Monoclinic Y3AlO6 from first principles

Y3AlO6 was derived from Ga3AlO6 (Cm; itself made from Ga2O3 by substitution) by replacing Ga by Y.

The geometry is from PBEsol (420 eV cutoff) under symmetry constraints. Single-point runs followed with r2SCAN+D3(BJ)-ATM. Values from the machine-learned potential MACE-MPA-0 follow a separate relaxation.

Computing times, on virtual CPUs of a shared Intel Xeon (Granite Rapids) server
Method | k-points | One run
PBEsol | 9×9×5 | 3.5 min on 1 CPU
r2SCAN+D3(BJ)-ATM | 9×9×5 | 2.9 min on 1 CPU
MACE-MPA-0 | n/a | under 1 s on 1 CPU
One run is the wall time to compute the 10-atom cell from scratch, at fixed geometry with those k-points, plus any analysis of its bands, orbitals and charges, which differs between methods.

An atom moved by 1.0 Å as the cell relaxed, so its bonds may not be those that it was built with. The cell's proportions changed by 32% as it relaxed.

The crystal is monoclinic (Cm). Its primitive cell in fractional coordinates:
a, b, c = 6.157, 6.157, 7.344 Å; α, β, γ = 104.57°, 104.57°, 31.76°
O 0.5011 0.5011 0.2431
O 0.5264 0.5264 0.7856
O 0.1422 0.1422 0.5206
O 0.8004 0.8004 0.4407
O 0.7915 0.7915 0.8272
O 0.2443 0.2443 0.122
Al 0.6387 0.6387 0.4056
Y 0.3476 0.3476 0.6455
Y 0.1413 0.1413 0.8421
Y 0.8665 0.8665 0.1674

Y has 6 O at 2.10 to 2.47 Å; Al has 4 O at 1.75 to 1.88 Å.

Property | PBEsol | MACE-MPA-0 | r2SCAN+D3(BJ)-ATM
Band gap (eV) | 3.47 | n/a | 4.11
Formation energy (eV/atom) | −3.309 | −3.389 | n/a
Volume per atom (Å³) | 14.14 | 14.91 | n/a
Bulk modulus (GPa) | n/a | 76 | n/a
Harmonic-mean electron mass (m_e) | 0.485 | n/a | 0.520

In PBEsol the gap is direct; the valence edge is mainly O p; the conduction edge is mainly Y s, O s and Y d.

At 0 K, MACE-MPA-0 finds no imaginary vibration in a supercell of 80 atoms.